Relaxed structures: CuInI4

In CuInI4, every I atom was replaced by Cl or Br. Each began in the structure of CuInI4, and the atoms and the lattice relaxed within its symmetry.

CuInI4 (C2/m), unstable to distortion according to a learned potential, relaxed in PBEsol+D3(BJ) (GPAW):
{"group": "C2/m", "cell": {"a": 13.128, "b": 4.016, "c": 6.956, "beta": 99.64}, "sites": [["Cu", "2d", 0, 0.5, 0.5], ["I", "4i", 0.1222, 0, 0.382], ["I", "4i", 0.1337, 0.5, 0.8657], ["In", "2a", 0, 0, 0]]}

CuInCl4 (C2/m), unstable to distortion according to a learned potential, relaxed in r2SCAN+D3(BJ) (VASP):
{"group": "C2/m", "cell": {"a": 11.774, "b": 3.703, "c": 6.336, "beta": 100.18}, "sites": [["Cl", "4i", 0.1137, 0, 0.3665], ["Cl", "4i", 0.1258, 0.5, 0.8773], ["Cu", "2d", 0, 0.5, 0.5], ["In", "2a", 0, 0, 0]]}

CuInCl4 (C2/m), unstable to distortion according to a learned potential, relaxed in rev-vdW-DF2 (VASP):
{"group": "C2/m", "cell": {"a": 11.754, "b": 3.727, "c": 6.392, "beta": 100.23}, "sites": [["Cl", "4i", 0.1144, 0, 0.3672], ["Cl", "4i", 0.127, 0.5, 0.8763], ["Cu", "2d", 0, 0.5, 0.5], ["In", "2a", 0, 0, 0]]}

CuInCl4 (C2/m), unstable to distortion according to a learned potential, relaxed in PBEsol+D3(BJ) (GPAW):
{"group": "C2/m", "cell": {"a": 11.354, "b": 3.652, "c": 6.24, "beta": 100.47}, "sites": [["Cl", "4i", 0.1178, 0, 0.3715], ["Cl", "4i", 0.1295, 0.5, 0.8738], ["Cu", "2d", 0, 0.5, 0.5], ["In", "2a", 0, 0, 0]]}

CuInCl4 (C2/m), unstable to distortion according to a learned potential, relaxed in optB88-vdW (SIESTA):
{"group": "C2/m", "cell": {"a": 11.783, "b": 3.784, "c": 6.466, "beta": 100.71}, "sites": [["Cl", "4i", 0.1172, 0, 0.3682], ["Cl", "4i", 0.1279, 0.5, 0.8759], ["Cu", "2d", 0, 0.5, 0.5], ["In", "2a", 0, 0, 0]]}

CuInBr4 (C2/m), unstable to distortion according to a learned potential, relaxed in r2SCAN+D3(BJ) (VASP):
{"group": "C2/m", "cell": {"a": 12.655, "b": 3.879, "c": 6.637, "beta": 100.16}, "sites": [["Br", "4i", 0.1158, 0, 0.3695], ["Br", "4i", 0.126, 0.5, 0.8719], ["Cu", "2d", 0, 0.5, 0.5], ["In", "2a", 0, 0, 0]]}

CuInBr4 (C2/m), unstable to distortion according to a learned potential, relaxed in rev-vdW-DF2 (VASP):
{"group": "C2/m", "cell": {"a": 12.621, "b": 3.903, "c": 6.684, "beta": 100.29}, "sites": [["Br", "4i", 0.1171, 0, 0.3713], ["Br", "4i", 0.1276, 0.5, 0.8709], ["Cu", "2d", 0, 0.5, 0.5], ["In", "2a", 0, 0, 0]]}

CuInBr4 (C2/m), unstable to distortion according to a learned potential, relaxed in PBEsol+D3(BJ) (GPAW):
{"group": "C2/m", "cell": {"a": 12.118, "b": 3.809, "c": 6.527, "beta": 100.37}, "sites": [["Br", "4i", 0.1207, 0, 0.375], ["Br", "4i", 0.1311, 0.5, 0.8695], ["Cu", "2d", 0, 0.5, 0.5], ["In", "2a", 0, 0, 0]]}

CuInBr4 (C2/m), unstable to distortion according to a learned potential, relaxed in optB88-vdW (SIESTA):
{"group": "C2/m", "cell": {"a": 12.698, "b": 3.959, "c": 6.761, "beta": 100.54}, "sites": [["Br", "4i", 0.119, 0, 0.3716], ["Br", "4i", 0.1283, 0.5, 0.8714], ["Cu", "2d", 0, 0.5, 0.5], ["In", "2a", 0, 0, 0]]}
